Relaxed structures: MgZn3O4

Biaxial strain was applied to MgZn3O4 in the (0001) plane. Positive strain is tensile. The atoms and the rest of the lattice relaxed, so that the only stress is the imposed one.

MgZn3O4 (P3m1), -3% biaxial strain in the (0001) plane, relaxed in PBE (VASP):
{"group": "P3m1", "cell": {"a": 3.194, "c": 21.617}, "sites": [["Mg", "1a", 0, 0, 0.3755], ["Mg", "1c", "2/3", "1/3", 0.7497], ["O", "1a", 0, 0, 0.2195], ["O", "1a", 0, 0, 0.4672], ["O", "1a", 0, 0, 0.7195], ["O", "1a", 0, 0, 0.9679], ["O", "1c", "2/3", "1/3", 0.0937], ["O", "1c", "2/3", "1/3", 0.3453], ["O", "1c", "2/3", "1/3", 0.5937], ["O", "1c", "2/3", "1/3", 0.8414], ["Zn", "1a", 0, 0, 0.1273], ["Zn", "1a", 0, 0, 0.6275], ["Zn", "1a", 0, 0, 0.8758], ["Zn", "1c", "2/3", "1/3", 0.0015], ["Zn", "1c", "2/3", "1/3", 0.2533], ["Zn", "1c", "2/3", "1/3", 0.5016]]}

MgZn3O4 (P3m1), -1.5% biaxial strain in the (0001) plane, relaxed in PBE (VASP):
{"group": "P3m1", "cell": {"a": 3.243, "c": 21.335}, "sites": [["Mg", "1a", 0, 0, 0.3748], ["Mg", "1c", "2/3", "1/3", 0.749], ["O", "1a", 0, 0, 0.2204], ["O", "1a", 0, 0, 0.4681], ["O", "1a", 0, 0, 0.7203], ["O", "1a", 0, 0, 0.9689], ["O", "1c", "2/3", "1/3", 0.0946], ["O", "1c", "2/3", "1/3", 0.3461], ["O", "1c", "2/3", "1/3", 0.5946], ["O", "1c", "2/3", "1/3", 0.8424], ["Zn", "1a", 0, 0, 0.1264], ["Zn", "1a", 0, 0, 0.6265], ["Zn", "1a", 0, 0, 0.875], ["Zn", "1c", "2/3", "1/3", 0.0006], ["Zn", "1c", "2/3", "1/3", 0.2523], ["Zn", "1c", "2/3", "1/3", 0.5007]]}

MgZn3O4 (P3m1), +1.5% biaxial strain in the (0001) plane, relaxed in PBE (VASP):
{"group": "P3m1", "cell": {"a": 3.342, "c": 20.728}, "sites": [["Mg", "1a", 0, 0, 0.3732], ["Mg", "1c", "2/3", "1/3", 0.7474], ["O", "1a", 0, 0, 0.2223], ["O", "1a", 0, 0, 0.47], ["O", "1a", 0, 0, 0.7218], ["O", "1a", 0, 0, 0.9708], ["O", "1c", "2/3", "1/3", 0.0965], ["O", "1c", "2/3", "1/3", 0.3476], ["O", "1c", "2/3", "1/3", 0.5965], ["O", "1c", "2/3", "1/3", 0.8442], ["Zn", "1a", 0, 0, 0.1246], ["Zn", "1a", 0, 0, 0.6246], ["Zn", "1a", 0, 0, 0.8732], ["Zn", "1c", "2/3", "1/3", 0.2504], ["Zn", "1c", "2/3", "1/3", 0.4989], ["Zn", "1c", "2/3", "1/3", 0.9988]]}

MgZn3O4 (P3m1), +3% biaxial strain in the (0001) plane, relaxed in PBE (VASP):
{"group": "P3m1", "cell": {"a": 3.391, "c": 20.377}, "sites": [["Mg", "1a", 0, 0, 0.3722], ["Mg", "1c", "2/3", "1/3", 0.7463], ["O", "1a", 0, 0, 0.2235], ["O", "1a", 0, 0, 0.471], ["O", "1a", 0, 0, 0.7226], ["O", "1a", 0, 0, 0.9717], ["O", "1c", "2/3", "1/3", 0.0976], ["O", "1c", "2/3", "1/3", 0.3485], ["O", "1c", "2/3", "1/3", 0.5977], ["O", "1c", "2/3", "1/3", 0.8451], ["Zn", "1a", 0, 0, 0.1237], ["Zn", "1a", 0, 0, 0.6235], ["Zn", "1a", 0, 0, 0.872], ["Zn", "1c", "2/3", "1/3", 0.2494], ["Zn", "1c", "2/3", "1/3", 0.4979], ["Zn", "1c", "2/3", "1/3", 0.9978]]}

MgZn3O4 (P3m1), +3% biaxial strain in the (0001) plane, other dimensions held, relaxed in PBE (VASP):
{"group": "P3m1", "cell": {"a": 3.391, "c": 21.041}, "sites": [["Mg", "1a", 0, 0, 0.3732], ["Mg", "1c", "2/3", "1/3", 0.7475], ["O", "1a", 0, 0, 0.2221], ["O", "1a", 0, 0, 0.4699], ["O", "1a", 0, 0, 0.7215], ["O", "1a", 0, 0, 0.9707], ["O", "1c", "2/3", "1/3", 0.0964], ["O", "1c", "2/3", "1/3", 0.3472], ["O", "1c", "2/3", "1/3", 0.5964], ["O", "1c", "2/3", "1/3", 0.8442], ["Zn", "1a", 0, 0, 0.1247], ["Zn", "1a", 0, 0, 0.6247], ["Zn", "1a", 0, 0, 0.8735], ["Zn", "1c", "2/3", "1/3", 0.2504], ["Zn", "1c", "2/3", "1/3", 0.4991], ["Zn", "1c", "2/3", "1/3", 0.999]]}
